Relaxed structures: Li2CoTiO4

In Li2CoTiO4, every Ti atom was replaced by V or Ge. Each began in the structure of Li2CoTiO4, and the atoms and the lattice relaxed within its symmetry.

Li2CoTiO4 (P2/m), spin-polarized, relaxed in PBEsol (Quantum ESPRESSO):
{"group": "P2/m", "cell": {"a": 4.917, "b": 2.872, "c": 5.181, "beta": 110.91}, "sites": [["Co", "1f", 0, 0.5, 0.5], ["Li", "1a", 0, 0, 0], ["Li", "1e", 0.5, 0.5, 0], ["O", "2m", 0.2373, 0, 0.7212], ["O", "2n", 0.2771, 0.5, 0.2557], ["Ti", "1g", 0.5, 0, 0.5]]}

Li2CoGeO4 (P2/m), spin-polarized, relaxed in WC (SIESTA):
{"group": "P2/m", "cell": {"a": 5.082, "b": 2.885, "c": 5.189, "beta": 109.92}, "sites": [["Co", "1e", 0.5, 0.5, 0], ["Ge", "1g", 0.5, 0, 0.5], ["Li", "1a", 0, 0, 0], ["Li", "1f", 0, 0.5, 0.5], ["O", "2m", 0.2791, 0, 0.7297], ["O", "2n", 0.2686, 0.5, 0.2698]]}
